Computed properties of Li2AgAuPd2O4 (Pmm2)

This crystal was built from LiAgPdO2 (Imm2; itself made from Li2PdO2 by substitution) by making a 1 + 1 superlattice of Ag and Au (001) planes (on the ordered crystal's own axes).

VASP relaxed the cell in PBE, with PBE PAW potentials (Li_sv, O, Pd, Ag, Au), a 520 eV cutoff, Gaussian smearing of 0.02 eV. That geometry also served for the hybrid HSE06@PBE (GPAW). A copy was also relaxed with the machine-learned potential SevenNet-0.

Computing times, on virtual CPUs of a shared server
Method | k-points | One run
PBE (VASP) | 9×6×3 | not given
r2SCAN (VASP) | 9×6×3 | not given
HSE06@PBE (GPAW) | 5×4×2 | 5.6 min on 4 CPUs
SevenNet-0 | n/a | under 1 s on 1 CPU
One run is the wall time to compute the 10-atom cell from scratch, at fixed geometry with those k-points, plus any analysis of its bands, orbitals and charges, which differs between methods.

A machine-learned potential finds that this structure, once disturbed, distorts and gains at least 42 meV per atom. The HSE06@PBE k-mesh misses a band edge, which was reached by a step of 0.42 eV along the PBE bands.

Method | Band gap (eV) | Formation energy (eV/atom) | Volume per atom (Å³) | Harmonic-mean hole mass (m_e)
PBE | 0.38 | −0.682 | 12.86 | 0.43
HSE06@PBE | 1.36 | n/a | n/a | n/a
SevenNet-0 | n/a | −0.671 | 12.65 | n/a

In PBE the gap is indirect; the valence edge is mainly Au d and O p.

At 0 K, SevenNet-0 finds it unstable, with imaginary vibration at the zone centre (down to 116i cm⁻¹).

Orthorhombic, Pmm2 (No. 25), with a = 3.006 Å, b = 4.440 Å, c = 9.633 Å
Li 1d (1/2, 1/2, 0.188), 1a (0, 0, 0.687)
O 1c (1/2, 0, 0.122), 1b (0, 1/2, 0.632), 1b (0, 1/2, 0.334), 1c (1/2, 0, 0.828)
Pd 1d (1/2, 1/2, 0.492), 1a (0, 0, 0.983)
Au 1a (0, 0, 0.373)
Ag 1d (1/2, 1/2, 0.861)

Li has 4 O at 2.02 to 2.31 Å; Pd has 4 O at 2.01 to 2.14 Å.